Relaxed structures: LiBaF3

Shear strain was applied to LiBaF3 between [110] and [001]. The strain is the decrease of the right angle between them, in hundredths of a radian. Indices refer to the conventional cell of the ordered crystal (Pm-3m). Only the atoms relaxed in the strained cells.

LiBaF3 (Pm-3m), relaxed in LDA (GPAW):
{"group": "Pm-3m", "cell": {"a": 3.902}, "sites": [["Ba", "1a", 0, 0, 0], ["F", "3c", 0, 0.5, 0.5], ["Li", "1b", 0.5, 0.5, 0.5]]}

LiBaF3 (Pm-3m), relaxed in MS2 (GPAW):
{"group": "Pm-3m", "cell": {"a": 3.986}, "sites": [["Ba", "1a", 0, 0, 0], ["F", "3c", 0, 0.5, 0.5], ["Li", "1b", 0.5, 0.5, 0.5]]}

LiBaF3 (Pm-3m), relaxed in optB88-vdW (SIESTA):
{"group": "Pm-3m", "cell": {"a": 4.016}, "sites": [["Ba", "1a", 0, 0, 0], ["F", "3c", 0, 0.5, 0.5], ["Li", "1b", 0.5, 0.5, 0.5]]}

LiBaF3 (Pm-3m), +1.5% shear strain between [110] and [001], relaxed in PBEsol (VASP):
{"group": "C2/m", "cell": {"a": 5.593, "b": 5.593, "c": 3.955, "beta": 90.86}, "sites": [["Ba", "2a", 0, 0, 0], ["F", "2b", 0, 0.5, 0], ["F", "4f", 0.25, 0.25, 0.5], ["Li", "2d", 0, 0.5, 0.5]]}

LiBaF3 (Pm-3m), +1.5% shear strain between [110] and [001], relaxed in MS2 (GPAW):
{"group": "C2/m", "cell": {"a": 5.637, "b": 5.637, "c": 3.986, "beta": 90.86}, "sites": [["Ba", "2a", 0, 0, 0], ["F", "2b", 0, 0.5, 0], ["F", "4f", 0.25, 0.25, 0.5], ["Li", "2d", 0, 0.5, 0.5]]}

LiBaF3 (Pm-3m), +1.5% shear strain between [110] and [001], relaxed in optB88-vdW (SIESTA):
{"group": "C2/m", "cell": {"a": 5.679, "b": 5.679, "c": 4.016, "beta": 90.86}, "sites": [["Ba", "2a", 0, 0, 0], ["F", "2b", 0, 0.5, 0], ["F", "4f", 0.25, 0.25, 0.5], ["Li", "2d", 0, 0.5, 0.5]]}

LiBaF3 (Pm-3m), +3% shear strain between [110] and [001], relaxed in PBEsol (VASP):
{"group": "C2/m", "cell": {"a": 5.594, "b": 5.593, "c": 3.955, "beta": 91.72}, "sites": [["Ba", "2a", 0, 0, 0], ["F", "2b", 0, 0.5, 0], ["F", "4f", 0.25, 0.25, 0.5], ["Li", "2d", 0, 0.5, 0.5]]}

LiBaF3 (Pm-3m), +3% shear strain between [110] and [001], relaxed in MS2 (GPAW):
{"group": "C2/m", "cell": {"a": 5.638, "b": 5.637, "c": 3.986, "beta": 91.72}, "sites": [["Ba", "2a", 0, 0, 0], ["F", "2b", 0, 0.5, 0], ["F", "4f", 0.25, 0.25, 0.5], ["Li", "2d", 0, 0.5, 0.5]]}

LiBaF3 (Pm-3m), +3% shear strain between [110] and [001], relaxed in optB88-vdW (SIESTA):
{"group": "C2/m", "cell": {"a": 5.679, "b": 5.679, "c": 4.016, "beta": 91.72}, "sites": [["Ba", "2a", 0, 0, 0], ["F", "2b", 0, 0.5, 0], ["F", "4f", 0.25, 0.25, 0.5], ["Li", "2d", 0, 0.5, 0.5]]}

LiBaF3 (Pm-3m), +4.5% shear strain between [110] and [001], relaxed in PBEsol (VASP):
{"group": "C2/m", "cell": {"a": 5.594, "b": 5.593, "c": 3.956, "beta": 92.58}, "sites": [["Ba", "2a", 0, 0, 0], ["F", "2b", 0, 0.5, 0], ["F", "4f", 0.25, 0.25, 0.5], ["Li", "2d", 0, 0.5, 0.5]]}

LiBaF3 (Pm-3m), +4.5% shear strain between [110] and [001], relaxed in LDA (GPAW):
{"group": "C2/m", "cell": {"a": 5.52, "b": 5.518, "c": 3.903, "beta": 92.58}, "sites": [["Ba", "2a", 0, 0, 0], ["F", "2b", 0, 0.5, 0], ["F", "4f", 0.25, 0.25, 0.5], ["Li", "2d", 0, 0.5, 0.5]]}

LiBaF3 (Pm-3m), +4.5% shear strain between [110] and [001], relaxed in MS2 (GPAW):
{"group": "C2/m", "cell": {"a": 5.638, "b": 5.637, "c": 3.987, "beta": 92.58}, "sites": [["Ba", "2a", 0, 0, 0], ["F", "2b", 0, 0.5, 0], ["F", "4f", 0.25, 0.25, 0.5], ["Li", "2d", 0, 0.5, 0.5]]}

LiBaF3 (Pm-3m), +4.5% shear strain between [110] and [001], relaxed in optB88-vdW (SIESTA):
{"group": "C2/m", "cell": {"a": 5.68, "b": 5.679, "c": 4.017, "beta": 92.58}, "sites": [["Ba", "2a", 0, 0, 0], ["F", "2b", 0, 0.5, 0], ["F", "4f", 0.25, 0.25, 0.5], ["Li", "2d", 0, 0.5, 0.5]]}
